Crystal record: NiBi2 (P31m)

This crystal was derived from PtBi2 (P31m) by replacing Pt by Ni.

The geometry is from PBEsol (VASP, 450 eV cutoff) under symmetry constraints. Values from the machine-learned potential MACE-MPA-0 follow a separate relaxation.

Computing times, on virtual CPUs of a shared server
Method | k-points | One run
PBEsol (VASP) | 6×6×5 | not given
r2SCAN (GPAW) | 6×6×5 | 14 min on 8 CPUs
MACE-MPA-0 | n/a | under 1 s on 1 CPU
One run is the wall time to compute the 9-atom cell from scratch, at fixed geometry with those k-points, plus any analysis of its bands, orbitals and charges, which differs between methods.

The density of states is a broadened average over interpolated bands, and can be 20% or more from the value at the Fermi level itself. The properties listed below are for a state with no moment on Ni.

data_NiBi2
_symmetry_space_group_name_H-M 'P31m'
_symmetry_Int_Tables_number 157
_cell_length_a 6.257
_cell_length_b 6.257
_cell_length_c 6.194
_cell_angle_alpha 90
_cell_angle_beta 90
_cell_angle_gamma 120
loop_
_atom_site_label
_atom_site_fract_x
_atom_site_fract_y
_atom_site_fract_z
Ni1 0 0.2494 0.9985
Bi1 0 0 0.3325
Bi2 0.3333 0.6667 0.2053
Bi3 0 0.6143 0.7399

Property | PBEsol | MACE-MPA-0
Formation energy (eV/atom) | −0.042 | −0.025
Volume per atom (Å³) | 23.33 | 24.82
Bulk modulus (GPa) | n/a | 44
Density of states at E_F (states/eV per atom) | 0.43 | n/a
Shear modulus (GPa) | n/a | 14
Debye temperature from elasticity (K) | n/a | 132
Highest phonon at Γ (cm⁻¹) | n/a | 189

It has no band gap in PBEsol, and the states at the Fermi level are mainly Ni d and Bi p.

At 0 K, local-orbital PBE in the program CP2K finds no imaginary vibration at the zone centre.